Monoclinic KY2NbO6 from first principles

KY2NbO6 was modelled from KLa2NbO6 (C2/m) by replacing La by Y.

How was it computed?
Our DFT code relaxed the cell in HSE06, with our DFT code's soft PAW datasets, plane waves to 420 eV, Gaussian smearing of 0.02 eV, and energies, forces and stresses corrected to twice the k-points along each axis by r2SCAN's change. A copy was also relaxed with r2SCAN (our DFT code), r2SCAN+rVV10+SOC (our DFT code) and the machine-learned potential MACE-MPA-0.

Computing times, on virtual CPUs of a shared AMD EPYC server
Method | k-points | One run
HSE06 (our DFT code) | 3×3×2 | 41 s on 2 CPUs
r2SCAN (our DFT code) | 4×4×3 | 60 s on 1 CPU
r2SCAN+rVV10+SOC (our DFT code) | 4×4×3 | 72 s on 2 CPUs
MGGAC (VASP) | 4×4×3 | not given
HSE06+BSE (VASP) | 4×4×3 | not given
MACE-MPA-0 | n/a | under 1 s on 1 CPU
One run is the wall time to compute the 20-atom cell from scratch, at fixed geometry with those k-points, plus any analysis of its bands, orbitals and charges, which differs between methods. Semilocal runs correct the energies, forces and stresses of HSE06 (our DFT code) for a coarse k-mesh, and a single run's time leaves them out. The time of a method with +BSE in its name includes its semilocal bands and screening, but not the run whose gap it borrows.

The HSE06 k-mesh is coarse, which can put its gap about 0.05 eV off.

Where are the atoms?
Monoclinic, C2/m (No. 12), with a = 12.246 Å, b = 5.551 Å, c = 8.504 Å, β = 105.8°
O 4g (0, 0.250, 0), 4i (0.3299, 0, 0.507), 8j (0.4516, 0.235, 0.285), 8j (0.2316, 0.238, 0.165)
K 4i (0.1157, 0, 0.477)
Nb 4i (0.3400, 0, 0.296)
Y 4i (0.8731, 0, 0.068), 4i (0.5858, 0, 0.198)

Nb has 5 O at 1.83 to 1.99 Å.

What does the calculation predict?
Property | Method and value
Band gap (eV) | HSE06 gives 5.43, r2SCAN gives 4.23, r2SCAN+rVV10+SOC gives 4.23
Formation energy (eV/atom) | HSE06 gives −3.158, r2SCAN gives −3.320, MACE-MPA-0 gives −3.145
Volume per atom (Å³) | HSE06 gives 13.91, r2SCAN gives 13.93, r2SCAN+rVV10+SOC gives 13.78, MACE-MPA-0 gives 14.55
Bulk modulus (GPa) | MACE-MPA-0 gives 97
Shear modulus (GPa) | MACE-MPA-0 gives 46
Debye temperature from elasticity (K) | MACE-MPA-0 gives 429

In HSE06 the gap is nearly direct. Excitons were added by the Bethe-Salpeter equation (HSE06+BSE, in VASP), on PBEsol bands moved rigidly to the gap of HSE06. In tests, such excitons' binding energies lay up to 35% above those of published calculations. The ions are held still. In a polar crystal their screening weakens the real binding, at times severalfold if it is well under 1 eV. The equation's k-mesh and limited bands can put its refractive index 5% off, or 10% near the absorption edge. HSE06's gap is often 1 to 3 eV too narrow in a wide-gap crystal, and about 1 eV in a thin film, which puts the excitons too low by as much, and an index up to 15% too high. In HSE06+BSE, the lowest direct exciton's binding energy is 1.06 eV, the lowest bright exciton's energy is 4.43 eV and the mean refractive index at 589 nm is 2.05. The binding energy counts from the smallest direct gap, and that exciton is dark or weak.

What is known of its stability?
At 0 K, HSE06 finds no imaginary vibration at the zone centre.